HfNb2Ru3N6 (P312)

HfNb2Ru3N6 was modelled from HfNb2Mo3N6 (P312; itself made from MoN by substitution) by replacing Mo by Ru.

Method
The geometry is from PBEsol (our DFT code, 420 eV cutoff) under symmetry constraints. Values from the hybrid HSE06 (our DFT code), the machine-learned potential MACE-MPA-0 and r2SCAN (our DFT code) follow a separate relaxation.

Computing times, on virtual CPUs of a shared AMD EPYC server
Method | k-points | One run
PBEsol (our DFT code) | 8×8×6 | 49 s on 1 CPU
r2SCAN (our DFT code) | 8×8×6 | 94 s on 1 CPU
r2SCAN-L (VASP) | 8×8×6 | not given
HSE06 (our DFT code) | 8×8×6 | 2.9 min on 8 CPUs
HSE06 (VASP) | 8×8×6 | not given
MACE-MPA-0 | n/a | under 1 s on 1 CPU
One run is the wall time to compute the 12-atom cell from scratch, at fixed geometry with those k-points, plus any analysis of its bands, orbitals and charges, which differs between methods. HSE06 (VASP) takes its exact exchange from every second k-point along each axis.

HSE06 tends to make a metal's bands too wide and its moments too large, so a GGA is often nearer to measurement. The density of states is a broadened average over interpolated bands, and can be 20% or more from the value at the Fermi level itself.

Structure
The crystal is trigonal (P312). Its primitive cell in POSCAR format:
HfNb2Ru3N6
1.0
5.0184 0 0
-2.5092 4.3461 0
0 0 5.6133
N Nb Ru Hf
6 2 3 1
Direct
0.3305 0.9996 0.2482
0.3305 0.3308 0.7518
0.6692 0.6695 0.2482
0.6692 0.9996 0.7518
0.0004 0.3308 0.2482
0.0004 0.6695 0.7518
0 0 0
0 0 0.5
0.3333 0.6667 0
0.6667 0.3333 0
0.6667 0.3333 0.5
0.3333 0.6667 0.5

Properties
Property | PBEsol | HSE06 | MACE-MPA-0 | r2SCAN
Formation energy (eV/atom) | −0.512 | −0.425 | −0.432 | −0.492
Volume per atom (Å³) | 10.20 | 10.25 | 10.45 | 10.43
Bulk modulus (GPa) | 322 | n/a | n/a | n/a
Density of states within 0.4 eV of E_F (states/eV per atom) | 0.50 | 0.30 | n/a | 0.46
Shear modulus (GPa) | 153 | n/a | n/a | n/a
Debye temperature from elasticity (K) | 593 | n/a | n/a | n/a

It has no band gap in PBEsol, and the states at the Fermi level are mainly Ru d and Nb d. It has none in HSE06 either. LDA in the program VASP disagrees on the formation energy, giving −0.714 eV/atom.

Stability
At 0 K, PBEsol finds an imaginary vibration in a supercell of 96 atoms, which may only come from too few k-points.